Hf4MoSi3C8 (P3m1)

Hf4MoSi3C8 was modelled from Ta4MoSi3C8 (P3m1; itself made from SiC by substitution) by replacing Ta by Hf.

VASP relaxed the cell in PBEsol, with PBE PAW potentials (C, Si, Mo_sv, Hf_pv), a 520 eV cutoff, Gaussian smearing of 0.1 eV. A copy was also relaxed with the machine-learned potential PET-OMat-S and r2SCAN (VASP).

Computing times, on virtual CPUs of a shared Intel Xeon server
Method | k-points | One run
PBEsol (VASP) | 11×11×2 | not given
r2SCAN (VASP) | 11×11×2 | not given
mBEEF (VASP) | 11×11×2 | not given
PET-OMat-S | n/a | under 1 s on 1 CPU
PBEsol+DMFT (w2dynamics) | 12×12×2 | 12 min on 8 CPUs
One run is the wall time to compute the 16-atom cell from scratch, at fixed geometry with those k-points, plus any analysis of its bands, orbitals and charges, which differs between methods. DMFT's k-points and times are for primitive cells, which can have fewer atoms, and one run covers its bands and all the iterations of its loop.

The formation energy's elemental references include diamond-cubic C. The density of states is a broadened average over interpolated bands, and can be 20% or more from the value at the Fermi level itself.

The crystal is trigonal (P3m1). Its primitive cell in extended XYZ format, in Å:
16
Lattice="3.2966 0 0 -1.6483 2.8549 0 0 0 22.489" pbc="T T T"
C 0 0 8.124
C 1.648 0.952 2.566
C 0 1.903 5.665
C 0 1.903 0.091
C 0 0 19.753
C 1.648 0.952 14.246
C 0 1.903 17.273
C 0 1.903 11.189
Si 0 1.903 7.57
Si 0 1.903 2.037
Si 0 1.903 19.139
Mo 0 0 21.803
Hf 0 0 10.344
Hf 1.648 0.952 4.789
Hf 1.648 0.952 16.388
Hf 0 1.903 13.358

At 0 K, PET-OMat-S finds no imaginary vibration in a supercell of 64 atoms. In PBEsol it is unstable against its elements.

Method | Formation energy (eV/atom) | Volume per atom (Å³) | Bulk modulus (GPa) | Density of states within 0.4 eV of E_F (states/eV per atom)
PBEsol | 0.034 | 13.23 | n/a | 0.24
PET-OMat-S | 0.017 | 13.60 | 163 | n/a
r2SCAN | −0.109 | 13.40 | n/a | 0.23

It has no band gap in PBEsol, and the states at the Fermi level are mainly Mo d and Hf d. Dynamical mean-field theory (PBEsol+DMFT in w2dynamics; U = 3.2 eV and J = 0.53 eV on Mo d) describes the paramagnet at 600 K. Such results depend on U and J. The paramagnet is a Fermi liquid. It has a mass enhancement of 1.1 and no large unscreened d moment.